Tetragonal Ba3PbCa4Te8 from first principles

This crystal was built from BaSrTe2 (P4/mmm) by replacing Sr by Ca, then replacing 25% of the Ba by Pb in an ordered pattern.

How was it computed?
VASP relaxed the cell in HSE06, with PBE PAW potentials (Ca_sv, Te_GW, Ba_sv_GW, Pb_d), a 520 eV cutoff, Gaussian smearing of 0.02 eV, 25% exact exchange screened at 0.2 1/Å, and energies, forces and stresses corrected to twice the k-points along each axis by r2SCAN's change. A copy was also relaxed with r2SCAN (VASP).

Computing times, on virtual CPUs of a shared Intel Xeon server
Method | k-points | One run
HSE06 (VASP) | 2×2×2 | not given
r2SCAN (VASP) | 4×4×4 | not given
GLLB-SC (GPAW) | 4×4×4 | 14 min on 2 CPUs
B3PW91 (VASP) | 2×2×2 | not given
One run is the wall time to compute the 16-atom cell from scratch, at fixed geometry with those k-points, plus any analysis of its bands, orbitals and charges, which differs between methods. Semilocal runs correct the energies, forces and stresses of HSE06 (VASP) for a coarse k-mesh, and a single run's time leaves them out.

Spin-orbit coupling is left out of the properties listed below, though the crystal holds Pb and Te. The HSE06 k-mesh is coarse, which can put its gap about 0.05 eV off.

What does the calculation predict?
Property | Method and value
Band gap (eV) | HSE06 gives 2.49, r2SCAN gives 2.11
Formation energy (eV/atom) | HSE06 gives −1.677, r2SCAN gives −1.747
Volume per atom (Å³) | HSE06 gives 37.34, r2SCAN gives 37.60

In HSE06 the gap is direct in this ordered cell; the valence edge is mainly Te p; the conduction edge is mainly Ca d and Ba d. GLLB-SC in the program GPAW disagrees on the band gap, giving 3.35 eV.

What is known of its stability?
At 0 K, the machine-learned potential PET-OMat-S finds no imaginary vibration at the zone centre. Its HSE06 energy of mixing from BaCaTe2 and PbCaTe2 in the P4/mmm structure is +7 meV/atom.

Where are the atoms?
The crystal is tetragonal (I4/mmm). Its primitive cell in POSCAR format:
Ba3PbCa4Te8
1.0
4.7279 4.7279 6.6815
-4.7279 4.7279 -6.6815
-4.7279 -4.7279 6.6815
Ca Te Pb Ba
4 8 1 3
Direct
0.5 0 0
0.5 0.5 0.5
0 0 0.5
0 0.5 0
0.2438 0 0.2438
0.25 0.5 0.75
0.7562 0 0.7562
0.75 0.5 0.25
0.2439 0 0.7561
0.2439 0.4877 0.2439
0.7561 0 0.2439
0.7561 0.5123 0.7561
0 0 0
0 0.5 0.5
0.5 0 0.5
0.5 0.5 0